Relaxed structures: FeCo5Pt6

The amount of Mn in FeCo5Pt6 was varied, by putting it in place of one Co atom (site 2 of 3) in cells of 24 and 12 atoms. In each cell the atoms and the lattice relaxed.

Mn substituting for Co (site 2 of 3) in FeCo5Pt6 (P4/mmm), 10% Mn, spin-polarized, relaxed in PBEsol:
{"group": "I4/mmm", "cell": {"a": 3.769, "c": 44.277}, "sites": [["Co", "2b", 0, 0, 0.5], ["Co", "4e", 0, 0, 0.0836], ["Co", "4e", 0, 0, 0.1663], ["Co", "4e", 0, 0, 0.3338], ["Co", "4e", 0, 0, 0.4164], ["Fe", "4e", 0, 0, 0.25], ["Mn", "2a", 0, 0, 0], ["Pt", "8g", 0, 0.5, 0.0425], ["Pt", "8g", 0, 0.5, 0.125], ["Pt", "8g", 0, 0.5, 0.2077]]}

Mn substituting for Co (site 2 of 3) in FeCo5Pt6 (P4/mmm), 20% Mn, spin-polarized, relaxed in PBEsol:
12
Lattice="2.68 0 0 0 2.68 0 0 0 22.1072" pbc="T T T"
Mn 0 0 0
Pt 1.34 1.34 1.918
Co 0 0 3.727
Pt 1.34 1.34 5.551
Co 0 0 7.369
Pt 1.34 1.34 9.192
Fe 0 0 11.054
Pt 1.34 1.34 12.915
Co 0 0 14.738
Pt 1.34 1.34 16.556
Co 0 0 18.38
Pt 1.34 1.34 20.189

Mn substituting for Co (site 2 of 3) in FeCo5Pt6 (P4/mmm), 20% Mn, spin-polarized, relaxed in HSE06 (doubtful: it relaxed to a cell whose proportions differ from the given one's by over 8%):
12
Lattice="2.8412 0 0 0 2.8412 0 0 0 21.3877" pbc="T T T"
Mn 0 0 0
Pt 1.421 1.421 1.84
Co 0 0 3.597
Pt 1.421 1.421 5.361
Co 0 0 7.119
Pt 1.421 1.421 8.907
Fe 0 0 10.694
Pt 1.421 1.421 12.481
Co 0 0 14.269
Pt 1.421 1.421 16.027
Co 0 0 17.79
Pt 1.421 1.421 19.548
